Ru11Si5 (Pm-3m)

Ru11Si5 was derived from Fe11Si5 (Pm-3m) by replacing Fe by Ru.

r2SCAN: meta-GGA DFT (our DFT code), gave the structure
HSE06: hybrid DFT (our DFT code), relaxed for itself
PBEsol: plane-wave DFT (our DFT code), relaxed for itself

Computing times, on virtual CPUs of a shared AMD EPYC server
Method | k-points | One run
r2SCAN (our DFT code) | 6×6×6 | 2.2 min on 1 CPU
PBEsol (our DFT code) | 6×6×6 | 1.8 min on 1 CPU
MS-PBEl (VASP) | 6×6×6 | not given
r2SCAN+rVV10 (our DFT code) | 6×6×6 | 65 s on 1 CPU
HSE06 (our DFT code) | 6×6×6 | 67 s on 16 CPUs
HISS (our DFT code) | 6×6×6 | 67 s on 16 CPUs
PBEsol+DMFT (w2dynamics) | 6×6×6 | not given
One run is the wall time to compute the 16-atom cell from scratch, at fixed geometry with those k-points, plus any analysis of its bands, orbitals and charges, which differs between methods. DMFT's k-points and times are for primitive cells, which can have fewer atoms, and one run covers its bands and all the iterations of its loop.

A machine-learned potential finds that this structure, once disturbed, distorts and gains at least 75 meV per atom. r2SCAN tends to overstate a metal's moments. HSE06 tends to make a metal's bands too wide and its moments too large, so a GGA is often nearer to measurement. The density of states is a broadened average over interpolated bands, and can be 20% or more from the value at the Fermi level itself. The spins were started parallel, and another order may lie lower.

Property | Method and value
Formation energy (eV/atom) | r2SCAN gives −0.193, HSE06 gives −0.347, PBEsol gives −0.196
Spin moment per atom (μB) | r2SCAN gives 0.29, HSE06 gives 0.35, PBEsol gives 0.19
Volume per atom (Å³) | r2SCAN gives 13.10, HSE06 gives 12.98, PBEsol gives 12.96
Density of states within 0.4 eV of E_F (states/eV per atom) | r2SCAN gives 0.74, HSE06 gives 0.26, PBEsol gives 0.88

It has no band gap in r2SCAN, and the states at the Fermi level are mainly Ru d. It has none in HSE06 either. All-electron LDA in the program FLEUR disagrees on the spin moment per atom, giving 0.00 μB. LDA in the program VASP disagrees on the spin moment per atom, giving 0.00 μB. Dynamical mean-field theory (PBEsol+DMFT in w2dynamics; U = 4.7 eV and J = 0.62 eV on Ru d) describes the paramagnet at 600 K. Such results depend on U and J. The paramagnet is a Fermi liquid. It has a mass enhancement of 1.5 and no large unscreened d moment.

At 0 K, PBEsol finds it unstable against strain.

data_Ru11Si5
_symmetry_space_group_name_H-M 'Pm-3m'
_symmetry_Int_Tables_number 221
_cell_length_a 5.941
_cell_length_b 5.941
_cell_length_c 5.941
_cell_angle_alpha 90
_cell_angle_beta 90
_cell_angle_gamma 90
loop_
_atom_site_label
_atom_site_fract_x
_atom_site_fract_y
_atom_site_fract_z
Si1 0 0 0
Si2 0.5 0.5 0.5
Si3 0 0 0.5
Ru1 0 0.5 0.5
Ru2 0.2382 0.2382 0.2382